Orthorhombic Fe9Zn2Cd from first principles

Fe9Zn2Cd was built from Co3Zn (P4/mmm) by replacing Co by Fe, then replacing 33.3% of the Zn by Cd in an ordered pattern.

The geometry is from PBEsol (our DFT code, 420 eV cutoff) under symmetry constraints. Single-point runs followed with the hybrid HSE06 (our DFT code) and r2SCAN (GPAW). Values from the machine-learned potential PET-OMat-S follow a separate relaxation.

Computing times, on virtual CPUs of a shared AMD EPYC server
Method | k-points | One run
PBEsol (our DFT code) | 9×9×4 | 3.3 min on 1 CPU
r2SCAN (GPAW) | 9×9×4 | not given
TM (VASP) | 9×9×4 | not given
HSE06 (our DFT code) | 9×9×4 | 2.2 min on 16 CPUs
PET-OMat-S | n/a | under 1 s on 1 CPU
PBEsol+DMFT (w2dynamics) | 10×10×6 | not given
One run is the wall time to compute the 12-atom cell from scratch, at fixed geometry with those k-points, plus any analysis of its bands, orbitals and charges, which differs between methods. DMFT's k-points and times are for primitive cells, which can have fewer atoms, and one run covers its bands and all the iterations of its loop.

HSE06 tends to make a metal's bands too wide and its moments too large, so a GGA is often nearer to measurement. The density of states is a broadened average over interpolated bands, and can be 20% or more from the value at the Fermi level itself. Bulk Fe9Zn2Cd was computed with parallel spins. At its relaxed geometry under PBEsol, the lower of two antiparallel starts ends about 25 meV per magnetic atom higher, and no other order was tried.

The crystal is orthorhombic (Cmmm). Its primitive cell in extended XYZ format, in Å:
12
Lattice="2.512 2.512 0 -5.0236 2.5116 0 0 0 7.2859" pbc="T T T"
Fe 0 0 0
Fe -2.539 2.539 0
Fe 0.027 2.485 0
Fe 1.256 1.256 1.644
Fe -1.233 3.745 1.638
Fe -1.278 1.278 1.638
Fe 1.256 1.256 5.642
Fe -1.233 3.745 5.647
Fe -1.278 1.278 5.647
Cd 0 0 3.643
Zn -2.465 2.465 3.643
Zn -0.047 2.559 3.643

Formation energy (eV/atom): PET-OMat-S gives 0.144
Spin moment per atom (μB): HSE06 gives 2.16, r2SCAN gives 1.96
Volume per atom (Å³): PET-OMat-S gives 11.50
Bulk modulus (GPa): PET-OMat-S gives 171
Density of states within 0.4 eV of E_F (states/eV per atom): HSE06 gives 0.41, r2SCAN gives 0.93

Dynamical mean-field theory (PBEsol+DMFT in w2dynamics; U = 6.6 eV and J = 0.82 eV on Fe d) describes the paramagnet at 600 K. Such results depend on U and J. The paramagnet is a metal whose quasiparticles are damped, so its mass enhancement is rough. It has a mass enhancement of 2.8 and unscreened d moments of up to 1.3 μB.

At 0 K, PBEsol finds no imaginary vibration at the zone centre. In PBEsol it is unstable against its elements.